Crystal record: La3ZnN (R-3c)

The starting structure is a calculated one from the Alexandria database (agm003109636).

Method
Our DFT code relaxed the cell in r2SCAN, with our DFT code's soft PAW datasets, plane waves to 500 eV, Gaussian smearing of 0.1 eV. That geometry also served for the hybrid HSE06 (our DFT code). A copy was also relaxed with PBEsol (our DFT code) and the machine-learned potential SevenNet-l3i5.

Computing times, on virtual CPUs of a shared AMD EPYC server
Method | k-points | One run
r2SCAN (our DFT code) | 5×5×5 | 64 s on 1 CPU
r2SCAN (VASP) | 5×5×5 | not given
PBEsol (our DFT code) | 5×5×5 | 34 s on 1 CPU
r2SCAN+D3(BJ) (our DFT code) | 5×5×5 | 88 s on 1 CPU
SCAN+rVV10 (VASP) | 5×5×5 | not given
HSE06 (our DFT code) | 5×5×5 | 56 s on 4 CPUs
SevenNet-l3i5 | n/a | under 1 s on 1 CPU
One run is the wall time to compute the 10-atom cell from scratch, at fixed geometry with those k-points, plus any analysis of its bands, orbitals and charges, which differs between methods.

HSE06 tends to make a metal's bands too wide and its moments too large, so a GGA is often nearer to measurement. The density of states is a broadened average over interpolated bands, and can be 20% or more from the value at the Fermi level itself.

Structure
data_La3ZnN
_symmetry_space_group_name_H-M 'R-3c'
_symmetry_Int_Tables_number 167
_cell_length_a 7.13
_cell_length_b 7.13
_cell_length_c 17.613
_cell_angle_alpha 90
_cell_angle_beta 90
_cell_angle_gamma 120
loop_
_atom_site_label
_atom_site_fract_x
_atom_site_fract_y
_atom_site_fract_z
N1 0 0 0
Zn1 0 0 0.25
La1 0 0.4291 0.25

Properties
Property | r2SCAN | HSE06 | PBEsol | SevenNet-l3i5
Formation energy (eV/atom) | −0.801 | n/a | −0.702 | −0.747
Volume per atom (Å³) | 25.85 | n/a | 24.71 | 26.06
Density of states at E_F (states/eV per atom) | 0.42 | 0.26 | 0.62 | n/a
Highest phonon at Γ (cm⁻¹) | n/a | n/a | 348 | 326

It has no band gap in r2SCAN, and the states at the Fermi level are mainly La d. It has none in HSE06 either.

Stability
At 0 K, PBEsol finds a vibration that is very soft or unstable.